Relaxed structures: FePdNi2B2

In FePdNi2B2, a fraction x of the Pd atoms was replaced by Pt. Every composition used one cell of 12 atoms with 2 of these sites, and the atoms and the lattice relaxed.

FePdNi2B2 (Fmm2), spin-polarized, not the ground state, relaxed in HSE06:
{"group": "Fmm2", "cell": {"a": 4.429, "b": 7.462, "c": 7.099}, "sites": [["B", "8b", 0.25, 0.25, 0.2473], ["Fe", "4a", 0, 0, 0.674], ["Ni", "8c", 0, 0.1754, 0.9984], ["Pd", "4a", 0, 0, 0.3346]]}

Fe2PdPtNi4B4 (Amm2), spin-polarized, relaxed in PBEsol:
{"group": "Amm2", "cell": {"a": 4.355, "b": 7.199, "c": 7.227}, "sites": [["B", "8f", 0.2518, 0.2499, 0.2424], ["Fe", "2a", 0, 0, 0.6736], ["Fe", "2b", 0.5, 0, 0.173], ["Ni", "4d", 0, 0.1708, 0.0032], ["Ni", "4e", 0.5, 0.1702, 0.4998], ["Pd", "2a", 0, 0, 0.3393], ["Pt", "2b", 0.5, 0, 0.8386]]}

Fe2PdPtNi4B4 (Amm2), spin-polarized, relaxed in HSE06:
{"group": "Amm2", "cell": {"a": 4.45, "b": 7.397, "c": 7.165}, "sites": [["B", "8f", 0.2595, 0.2497, 0.7459], ["Fe", "2a", 0, 0, 0.6719], ["Fe", "2b", 0.5, 0, 0.1748], ["Ni", "4d", 0, 0.1768, 0.004], ["Ni", "4e", 0.5, 0.1732, 0.4963], ["Pd", "2a", 0, 0, 0.334], ["Pt", "2b", 0.5, 0, 0.8352]]}

FePtNi2B2 (Fmm2), spin-polarized, relaxed in r2SCAN:
{"group": "Fmm2", "cell": {"a": 4.417, "b": 7.3, "c": 7.259}, "sites": [["B", "8b", 0.25, 0.25, 0.2437], ["Fe", "4a", 0, 0, 0.6731], ["Ni", "8c", 0, 0.1721, 0.0012], ["Pt", "4a", 0, 0, 0.3371]]}

FePtNi2B2 (Fmm2), spin-polarized, relaxed in PBEsol:
{"group": "Fmm2", "cell": {"a": 4.36, "b": 7.175, "c": 7.291}, "sites": [["B", "8b", 0.25, 0.25, 0.2579], ["Fe", "4a", 0, 0, 0.3279], ["Ni", "8c", 0, 0.1705, 0.9976], ["Pt", "4a", 0, 0, 0.661]]}
